Monoclinic V6Pd3NiAg2 from first principles

V6Pd3NiAg2 was built from V2PdCu (P4/mmm) by replacing Cu by Ag, then replacing 33.3% of the Ag by Ni in an ordered pattern.

How was it computed?
Structure relaxed by r2SCAN in a DFT program. Relaxed separately: the hybrid HSE06 and PBEsol.

Computing times, on virtual CPUs of a shared AMD EPYC server
Method | k-points | One run
r2SCAN | 7×7×5 | 2.2 min on 1 CPU
PBEsol | 7×7×5 | 96 s on 1 CPU
r2SCAN+rVV10 | 7×7×5 | 1.7 min on 1 CPU
HSE06 | 7×7×5 | 3.3 min on 8 CPUs
One run is the wall time to compute the 12-atom cell from scratch, at fixed geometry with those k-points, plus any analysis of its bands, orbitals and charges, which differs between methods.

The properties listed below are for a state with no moment on Ni. HSE06 tends to make a metal's bands too wide and its moments too large, so a GGA is often nearer to measurement. The density of states is a broadened average over interpolated bands, and can be 20% or more from the value at the Fermi level itself.

Where are the atoms?
The crystal is monoclinic (C2/m). Its primitive cell in extended XYZ format, in Å:
12
Lattice="0 0 -5.2855 -3.9751 -2.6596 2.6427 -3.9623 5.2994 0" pbc="T T T"
V -2.033 -1.203 -1.414
V -1.983 1.323 -3.964
V -5.908 1.19 1.414
V -2.033 -1.203 -3.872
V -1.983 1.323 -1.321
V -5.908 1.19 -1.414
Ni -3.971 -0.007 -2.643
Ag -4.081 2.687 0
Ag -7.823 2.6 0
Pd -3.968 -2.59 -2.643
Pd -3.971 -0.007 0
Pd -3.974 2.577 -2.643

What does the calculation predict?
Formation energy (eV/atom): r2SCAN gives 0.053, HSE06 gives 0.043, PBEsol gives 0.011
Volume per atom (Å³): r2SCAN gives 13.92, HSE06 gives 13.97, PBEsol gives 13.64
Bulk modulus (GPa): r2SCAN gives 184, PBEsol gives 198
Density of states within 0.4 eV of E_F (states/eV per atom): r2SCAN gives 0.96, HSE06 gives 0.53, PBEsol gives 1.04
Shear modulus (GPa): r2SCAN gives 71, PBEsol gives 80

It has no band gap in r2SCAN, and the states at the Fermi level are mainly V d. It has none in HSE06 either.

What is known of its stability?
At 0 K, PBEsol finds no imaginary vibration at the zone centre. In r2SCAN it is unstable against its elements.